Orthorhombic Ta4Nb2MoWCo4 from first principles

Ta4Nb2MoWCo4 was built from Ta2NbMoCo2 (Fmm2; itself made from Ta3MoCo2 by substitution) by replacing 50% of the Mo by W in an ordered pattern.

How was it computed?
We optimised the atoms and lattice with plane-wave r2SCAN in our DFT code, keeping the symmetry. For comparison we relaxed it with the hybrid HSE06 (our DFT code) and PBEsol (our DFT code).

Computing times, on virtual CPUs of a shared AMD EPYC server
Method | k-points | One run
r2SCAN (our DFT code) | 7×6×6 | 2.9 min on 1 CPU
r2SCAN (VASP) | 7×6×6 | not given
PBEsol (our DFT code) | 7×6×6 | 90 s on 1 CPU
r2SCAN+rVV10 (our DFT code) | 7×6×6 | 93 s on 1 CPU
HSE06 (our DFT code) | 7×6×6 | 1.8 min on 8 CPUs
One run is the wall time to compute the 12-atom cell from scratch, at fixed geometry with those k-points, plus any analysis of its bands, orbitals and charges, which differs between methods.

The properties listed below are for a state with no moment on Co. HSE06 tends to make a metal's bands too wide and its moments too large, so a GGA is often nearer to measurement. The density of states is a broadened average over interpolated bands, and can be 20% or more from the value at the Fermi level itself. The k-mesh alone can make changes of about 3% in the density of states, so its trend here is hardly resolved.

Where are the atoms?
The crystal is orthorhombic (Amm2). Its primitive cell in fractional coordinates:
a, b, c = 4.916, 6.044, 6.044 Å; α, β, γ = 88.77°, 90°, 90°
Co 0.25 0.0012 0.4998
Co 0.75 0.5002 0.9988
Co 0.75 0.0012 0.4998
Co 0.25 0.5002 0.9988
Nb 0.5 0.6598 0.3402
Nb 0 0.1567 0.8433
W 0.5 0.3387 0.6613
Mo 0 0.8406 0.1594
Ta 0.5 0.1626 0.1611
Ta 0 0.6601 0.6603
Ta 0.5 0.8389 0.8374
Ta 0 0.3397 0.3399

What is known of its stability?
At 0 K, PBEsol finds no imaginary vibration at the zone centre.

What does the calculation predict?
Property | Method and value
Formation energy (eV/atom) | r2SCAN gives −0.095, HSE06 gives 0.056, PBEsol gives −0.186
Volume per atom (Å³) | r2SCAN gives 14.96, HSE06 gives 14.84, PBEsol gives 14.72
Density of states within 0.4 eV of E_F (states/eV per atom) | r2SCAN gives 0.87, HSE06 gives 0.63, PBEsol gives 0.93

It has no band gap in r2SCAN. It has none in HSE06 either.